Relaxed structures: W2Mo2S5Te3

In W2Mo2S5Te3, one W atom in 6 (next to 6 S) was replaced by Sc, Nb or Ta. All runs used one cell of 36 atoms, in which the atoms and the lattice relaxed.

Sc substituting for W (next to 6 S) in W2Mo2S5Te3 (P3m1), 1 in 6, spin-polarized, relaxed in r2SCAN+rVV10:
{"group": "P31m", "cell": {"a": 5.802, "c": 25.731}, "sites": [["Mo", "1a", 0, 0, 0.8821], ["Mo", "2b", "1/3", "2/3", 0.8821], ["Mo", "3c", 0, 0.3334, 0.1386], ["S", "1a", 0, 0, 0.1952], ["S", "1a", 0, 0, 0.6833], ["S", "2b", "1/3", "2/3", 0.1951], ["S", "2b", "1/3", "2/3", 0.6834], ["S", "3c", 0, 0.3333, 0.9391], ["S", "3c", 0, 0.3565, 0.429], ["S", "3c", 0, 0.3595, 0.3113], ["Sc", "1a", 0, 0, 0.3695], ["Te", "1a", 0, 0, 0.0648], ["Te", "1a", 0, 0, 0.5522], ["Te", "2b", "1/3", "2/3", 0.0648], ["Te", "2b", "1/3", "2/3", 0.5524], ["Te", "3c", 0, 0.3333, 0.8084], ["W", "2b", "1/3", "2/3", 0.3699], ["W", "3c", 0, 0.3335, 0.6263]]}

Sc substituting for W (next to 6 S) in W2Mo2S5Te3 (P3m1), 1 in 6, spin-polarized, relaxed in rVV10:
{"group": "P31m", "cell": {"a": 5.887, "c": 25.783}, "sites": [["Mo", "1a", 0, 0, 0.8825], ["Mo", "2b", "1/3", "2/3", 0.8825], ["Mo", "3c", 0, 0.3334, 0.1389], ["S", "1a", 0, 0, 0.196], ["S", "1a", 0, 0, 0.6839], ["S", "2b", "1/3", "2/3", 0.1958], ["S", "2b", "1/3", "2/3", 0.684], ["S", "3c", 0, 0.3333, 0.9399], ["S", "3c", 0, 0.3552, 0.4295], ["S", "3c", 0, 0.3587, 0.3106], ["Sc", "1a", 0, 0, 0.3693], ["Te", "1a", 0, 0, 0.0638], ["Te", "1a", 0, 0, 0.551], ["Te", "2b", "1/3", "2/3", 0.0638], ["Te", "2b", "1/3", "2/3", 0.5512], ["Te", "3c", 0, 0.3333, 0.8076], ["W", "2b", "1/3", "2/3", 0.3698], ["W", "3c", 0, 0.3335, 0.6264]]}

Nb substituting for W (next to 6 S) in W2Mo2S5Te3 (P3m1), 1 in 6, relaxed in r2SCAN+rVV10:
{"group": "P31m", "cell": {"a": 5.75, "c": 25.943}, "sites": [["Mo", "1a", 0, 0, 0.8823], ["Mo", "2b", "1/3", "2/3", 0.8823], ["Mo", "3c", 0, 0.3333, 0.1381], ["Nb", "1a", 0, 0, 0.37], ["S", "1a", 0, 0, 0.1945], ["S", "1a", 0, 0, 0.6835], ["S", "2b", "1/3", "2/3", 0.1946], ["S", "2b", "1/3", "2/3", 0.6835], ["S", "3c", 0, 0.3333, 0.9392], ["S", "3c", 0, 0.3413, 0.4288], ["S", "3c", 0, 0.3416, 0.3118], ["Te", "1a", 0, 0, 0.0643], ["Te", "1a", 0, 0, 0.5525], ["Te", "2b", "1/3", "2/3", 0.0643], ["Te", "2b", "1/3", "2/3", 0.5526], ["Te", "3c", 0, 0.3333, 0.8086], ["W", "2b", "1/3", "2/3", 0.3701], ["W", "3c", 0, 0.3333, 0.6264]]}

Nb substituting for W (next to 6 S) in W2Mo2S5Te3 (P3m1), 1 in 6, relaxed in rVV10:
{"group": "P31m", "cell": {"a": 5.836, "c": 25.985}, "sites": [["Mo", "1a", 0, 0, 0.8826], ["Mo", "2b", "1/3", "2/3", 0.8826], ["Mo", "3c", 0, 0.3333, 0.1383], ["Nb", "1a", 0, 0, 0.3698], ["S", "1a", 0, 0, 0.1952], ["S", "1a", 0, 0, 0.6844], ["S", "2b", "1/3", "2/3", 0.1952], ["S", "2b", "1/3", "2/3", 0.6844], ["S", "3c", 0, 0.3333, 0.94], ["S", "3c", 0, 0.3409, 0.4292], ["S", "3c", 0, 0.3413, 0.311], ["Te", "1a", 0, 0, 0.0633], ["Te", "1a", 0, 0, 0.5516], ["Te", "2b", "1/3", "2/3", 0.0633], ["Te", "2b", "1/3", "2/3", 0.5517], ["Te", "3c", 0, 0.3333, 0.8078], ["W", "2b", "1/3", "2/3", 0.3699], ["W", "3c", 0, 0.3333, 0.6267]]}

Ta substituting for W (next to 6 S) in W2Mo2S5Te3 (P3m1), 1 in 6, relaxed in r2SCAN+rVV10:
{"group": "P31m", "cell": {"a": 5.746, "c": 25.943}, "sites": [["Mo", "1a", 0, 0, 0.8823], ["Mo", "2b", "1/3", "2/3", 0.8823], ["Mo", "3c", 0, 0.3333, 0.138], ["S", "1a", 0, 0, 0.1944], ["S", "1a", 0, 0, 0.6836], ["S", "2b", "1/3", "2/3", 0.1945], ["S", "2b", "1/3", "2/3", 0.6836], ["S", "3c", 0, 0.3333, 0.9392], ["S", "3c", 0, 0.3392, 0.4287], ["S", "3c", 0, 0.3394, 0.3118], ["Ta", "1a", 0, 0, 0.3699], ["Te", "1a", 0, 0, 0.0642], ["Te", "1a", 0, 0, 0.5527], ["Te", "2b", "1/3", "2/3", 0.0642], ["Te", "2b", "1/3", "2/3", 0.5527], ["Te", "3c", 0, 0.3333, 0.8086], ["W", "2b", "1/3", "2/3", 0.37], ["W", "3c", 0, 0.3333, 0.6265]]}

Ta substituting for W (next to 6 S) in W2Mo2S5Te3 (P3m1), 1 in 6, relaxed in rVV10:
{"group": "P31m", "cell": {"a": 5.833, "c": 26.009}, "sites": [["Mo", "1a", 0, 0, 0.8826], ["Mo", "2b", "1/3", "2/3", 0.8826], ["Mo", "3c", 0, 0.3333, 0.138], ["S", "1a", 0, 0, 0.1949], ["S", "1a", 0, 0, 0.6844], ["S", "2b", "1/3", "2/3", 0.1949], ["S", "2b", "1/3", "2/3", 0.6844], ["S", "3c", 0, 0.3333, 0.94], ["S", "3c", 0, 0.3388, 0.4293], ["S", "3c", 0, 0.3392, 0.3112], ["Ta", "1a", 0, 0, 0.3699], ["Te", "1a", 0, 0, 0.0631], ["Te", "1a", 0, 0, 0.5518], ["Te", "2b", "1/3", "2/3", 0.0631], ["Te", "2b", "1/3", "2/3", 0.5518], ["Te", "3c", 0, 0.3333, 0.8079], ["W", "2b", "1/3", "2/3", 0.37], ["W", "3c", 0, 0.3333, 0.6268]]}
